CoC2N2SeS (Cm)

CoC2N2SeS was built from NiC2N2S2 (C2/m) by replacing 50% of the S by Se in an ordered pattern, then replacing Ni by Co.

Structure relaxed by r2SCAN+rVV10 in our DFT code. Also run on that structure: the hybrid HSE06 (our DFT code). Relaxed separately: rVV10 (our DFT code).

Computing times, on virtual CPUs of a shared AMD EPYC server
Method | k-points | One run
r2SCAN+rVV10 (our DFT code) | 11×11×6 | 2.8 min on 2 CPUs
rVV10 (our DFT code) | 11×11×6 | 3.5 min on 1 CPU
r2SCAN (our DFT code) | 11×11×6 | 2.2 min on 2 CPUs
HSE06 (our DFT code) | 6×6×4 | 94 s on 4 CPUs
N12-SX (VASP) | 5×5×3 | not given
PBEsol+DMFT (w2dynamics) | 10×10×6 | not given
One run is the wall time to compute the 7-atom cell from scratch, at fixed geometry with those k-points, plus any analysis of its bands, orbitals and charges, which differs between methods. Semilocal runs correct the energies, forces and stresses of N12-SX (VASP) for a coarse k-mesh, and a single run's time leaves them out. DMFT's k-points and times are for primitive cells, which can have fewer atoms, and one run covers its bands and all the iterations of its loop.

The formation energy's elemental references include diamond-cubic C and the S8 molecule. Bulk CoC2N2SeS was computed with parallel spins. At its relaxed geometry under rVV10, the lower of two antiparallel starts ends within 15 meV per magnetic atom, so the true order is left open. That test may not hold for r2SCAN+rVV10, which finds much larger moments. A review of the runs doubts the band gap and spin moment per atom from N12-SX (VASP), as the run may have ended in a false, metastable or unconverged electronic or spin state.

{"space_group": "Cm (No. 8)", "abc_angstrom": [10.648, 3.753, 6.066], "angles": [90, 102.13, 90], "sites": [["C", "2a", 0.7609, 0, 0.2137], ["C", "2a", 0.2444, 0, 0.7895], ["N", "2a", 0.8587, 0, 0.1566], ["N", "2a", 0.1434, 0, 0.8353], ["Se", "2a", 0.6051, 0, 0.2811], ["S", "2a", 0.389, 0, 0.7339], ["Co", "2a", 0.9985, 0, 0.9899]]}

Method | Band gap (eV) | Formation energy (eV/atom) | Spin moment per atom (μB) | Volume per atom (Å³)
r2SCAN+rVV10 | 0.70 | 0.161 | 0.43 | 16.93
HSE06 | 2.34 | n/a | 0.43 | n/a
rVV10 | 0.00 | n/a | 0.14 | n/a

In r2SCAN+rVV10 the valence edge is mainly Se p; the conduction edge is mainly Co d. Local-orbital LDA in the program CP2K has no result, as it didn't converge within the allowed steps. G0W0@HSE06 in the program VASP has no result, as it failed a test of convergence. Dynamical mean-field theory (PBEsol+DMFT in w2dynamics; U = 8.1 eV and J = 0.88 eV on Co d; a static U of 6 eV on N p and 3 eV on S p and 3 eV on Se p) describes the paramagnet at 600 K. Such results depend on U and J, and a gap is typically 0.6 eV off. The paramagnet is an insulator, whose states are 52% Co d just below the gap and 86% just above. It has a gap of about 2.5 eV and unscreened d moments of up to 2.8 μB.

At 0 K, r2SCAN+rVV10 finds no imaginary vibration at the zone centre. In r2SCAN+rVV10 it is unstable against its elements.